Relaxed structures: ZrAsBr

Sheets with different numbers of (0001) layers were taken from layered ZrAsBr, stacked as in the bulk. Each sheet stands free in vacuum, and its atoms and in-plane lattice relaxed.

ZrAsBr (P3m1), relaxed in PBE+D3(BJ) (VASP):
{"group": "P3m1", "cell": {"a": 3.769, "c": 6.195}, "sites": [["As", "1b", "1/3", "2/3", 0.2528], ["Br", "1c", "2/3", "1/3", 0.7245], ["Zr", "1a", 0, 0, 0.0227]]}

A sheet of ZrAsBr (P3m1), 5 layers, relaxed in PBE+D3(BJ) (VASP):
15
Lattice="3.7679 0 0 -1.8839 3.2631 0 0 0 41.0543" pbc="T T F"
Br 0 2.175 6.379
Zr 0 0 8.252
As 1.884 1.088 9.679
Br 0 2.175 12.64
Zr 0 0 14.499
As 1.884 1.088 15.923
Br 0 2.175 18.885
Zr 0 0 20.745
As 1.884 1.088 22.169
Br 0 2.175 25.128
Zr 0 0 26.988
As 1.884 1.088 28.411
Br 0 2.175 31.372
Zr 0 0 33.233
As 1.884 1.088 34.66
